Relaxed structures: Ta2O5

In Ta2O5, every O atom was replaced by S or Se. Each began in the structure of Ta2O5, and the atoms and the lattice relaxed within its symmetry.

Ta2O5 (Cmmm), relaxed in optB86b-vdW (VASP):
{"group": "Cmmm", "cell": {"a": 3.858, "b": 13.082, "c": 3.88}, "sites": [["O", "2b", 0, 0.5, 0], ["O", "4i", 0, 0.1851, 0], ["O", "4j", 0, 0.3501, 0.5], ["Ta", "4i", 0, 0.354, 0]]}

Ta2O5 (Cmmm), relaxed in SCAN+rVV10 (VASP):
{"group": "Cmmm", "cell": {"a": 3.817, "b": 13.031, "c": 3.85}, "sites": [["O", "2a", 0, 0, 0], ["O", "4i", 0, 0.3149, 0], ["O", "4j", 0, 0.1492, 0.5], ["Ta", "4i", 0, 0.1452, 0]]}

Ta2S5 (Cmmm), unstable to distortion according to a learned potential, relaxed in optB86b-vdW (VASP):
{"group": "Cmmm", "cell": {"a": 4.887, "b": 14.65, "c": 4.75}, "sites": [["S", "2a", 0, 0, 0], ["S", "4i", 0, 0.3327, 0], ["S", "4j", 0, 0.1638, 0.5], ["Ta", "4i", 0, 0.1604, 0]]}

Ta2S5 (Cmmm), unstable to distortion according to a learned potential, relaxed in SCAN+rVV10 (VASP):
{"group": "Cmmm", "cell": {"a": 4.858, "b": 14.72, "c": 4.719}, "sites": [["S", "2a", 0, 0, 0], ["S", "4i", 0, 0.3299, 0], ["S", "4j", 0, 0.1621, 0.5], ["Ta", "4i", 0, 0.1581, 0]]}

Ta2S5 (Cmmm), unstable to distortion according to a learned potential, relaxed in r2SCAN+D3(BJ)-ATM (our DFT code):
{"group": "Cmmm", "cell": {"a": 4.873, "b": 14.755, "c": 4.731}, "sites": [["S", "2a", 0, 0, 0], ["S", "4i", 0, 0.3298, 0], ["S", "4j", 0, 0.1619, 0.5], ["Ta", "4i", 0, 0.1584, 0]]}

Ta2S5 (Cmmm), unstable to distortion according to a learned potential, relaxed in HSE06 (our DFT code):
{"group": "Cmmm", "cell": {"a": 4.818, "b": 15.324, "c": 4.717}, "sites": [["S", "2a", 0, 0, 0], ["S", "4i", 0, 0.3191, 0], ["S", "4j", 0, 0.1569, 0.5], ["Ta", "4i", 0, 0.1525, 0]]}

Ta2S5 (Cmmm), unstable to distortion according to a learned potential, relaxed in HISS (our DFT code):
{"group": "Cmmm", "cell": {"a": 4.797, "b": 15.348, "c": 4.702}, "sites": [["S", "2a", 0, 0, 0], ["S", "4i", 0, 0.3174, 0], ["S", "4j", 0, 0.1559, 0.5], ["Ta", "4i", 0, 0.1518, 0]]}

Ta2Se5 (Cmmm), unstable to distortion according to a learned potential, relaxed in optB86b-vdW (VASP):
{"group": "Cmmm", "cell": {"a": 5.139, "b": 15.379, "c": 4.99}, "sites": [["Se", "2a", 0, 0, 0], ["Se", "4i", 0, 0.3331, 0], ["Se", "4j", 0, 0.1649, 0.5], ["Ta", "4i", 0, 0.1607, 0]]}

Ta2Se5 (Cmmm), unstable to distortion according to a learned potential, relaxed in SCAN+rVV10 (VASP):
{"group": "Cmmm", "cell": {"a": 5.109, "b": 15.396, "c": 4.952}, "sites": [["Se", "2a", 0, 0, 0], ["Se", "4i", 0, 0.3307, 0], ["Se", "4j", 0, 0.1627, 0.5], ["Ta", "4i", 0, 0.159, 0]]}

Ta2Se5 (Cmmm), unstable to distortion according to a learned potential, relaxed in r2SCAN+D3(BJ)-ATM (our DFT code):
{"group": "Cmmm", "cell": {"a": 5.119, "b": 15.431, "c": 4.965}, "sites": [["Se", "2a", 0, 0, 0], ["Se", "4i", 0, 0.3307, 0], ["Se", "4j", 0, 0.1627, 0.5], ["Ta", "4i", 0, 0.1591, 0]]}

Ta2Se5 (Cmmm), unstable to distortion according to a learned potential, relaxed in HSE06 (our DFT code):
{"group": "Cmmm", "cell": {"a": 5.126, "b": 15.467, "c": 4.961}, "sites": [["Se", "2a", 0, 0, 0], ["Se", "4i", 0, 0.3297, 0], ["Se", "4j", 0, 0.1632, 0.5], ["Ta", "4i", 0, 0.1589, 0]]}

Ta2Se5 (Cmmm), unstable to distortion according to a learned potential, relaxed in HISS (our DFT code):
{"group": "Cmmm", "cell": {"a": 5.027, "b": 16.158, "c": 4.928}, "sites": [["Se", "2a", 0, 0, 0], ["Se", "4i", 0, 0.3163, 0], ["Se", "4j", 0, 0.1555, 0.5], ["Ta", "4i", 0, 0.1512, 0]]}
